LaCo4Si12 (Im-3)

The starting structure is that of EuPt4Ge12 (Im-3), with Pt replaced by Co, Eu replaced by La, and Ge replaced by Si.

VASP relaxed the atoms and the lattice in PBE, with PBE PAW potentials (Si, Co, La), a 520 eV cutoff, Gaussian smearing of 0.1 eV and 5×5×5 k-points along the computed cell's own vectors. The spins are collinear and spin–orbit coupling is left out, so no moment has an orbital part. An atom's moment is the part within a sphere round it, so the atoms' moments needn't add up to the cell's.

Computing times, on virtual CPUs of a shared Intel Xeon server
Method | k-points | Work | Runs | Total CPU time
PBE (VASP) | 5×5×5 | 1 cell of 17 atoms, relaxed | 6 | 68 min
A total includes any relaxation, mostly from another method's geometry, and further runs for band edges, spin states, other properties or references, whose cells and meshes can differ.

A machine-learned potential finds that the relaxed structure, once disturbed, distorts and gains about 23 meV per atom or more. The PBE formation energy is against the pure elements, each relaxed by the same method, and has no fitted corrections. In a test on known compounds, such values lay typically 0.05 eV per atom from measured enthalpies, and over 0.18 in one case of ten. It doesn't show whether the crystal is stable against other compounds.

The crystal is cubic, Im-3 (No. 204), with a = 8.107 Å. These and the sites are of the conventional cell, and the computed one has 17 atoms.

Element | Site | Position | Spin moment in PBE (μB)
Si | 24g | 0, 0.3510, 0.1798 | 0.00
Co | 8c | 1/4, 1/4, 1/4 | 0.00
La | 2a | 0, 0, 0 | 0.00

Property | Method and value
Net spin moment of the 17-atom cell | PBE gives 0.00 μB
Formation energy | PBE gives −0.177 eV/atom
Volume | PBE gives 15.67 Å³ per atom

In PBE the state given has no atom with a moment of 0.1 μB or more, and no gap or one of under 0.1 eV. Its spins started with sizes of 2.5 μB on Co. The crystal was first relaxed from a start with parallel spins, and two other patterns of signs were then tried at that geometry. Both ended with much the same moments as the first. An order that wasn't tried may lie lower. The relaxation kept the symmetry of the atoms and their starting spins. Any distortions of under 0.02 Å were then averaged out.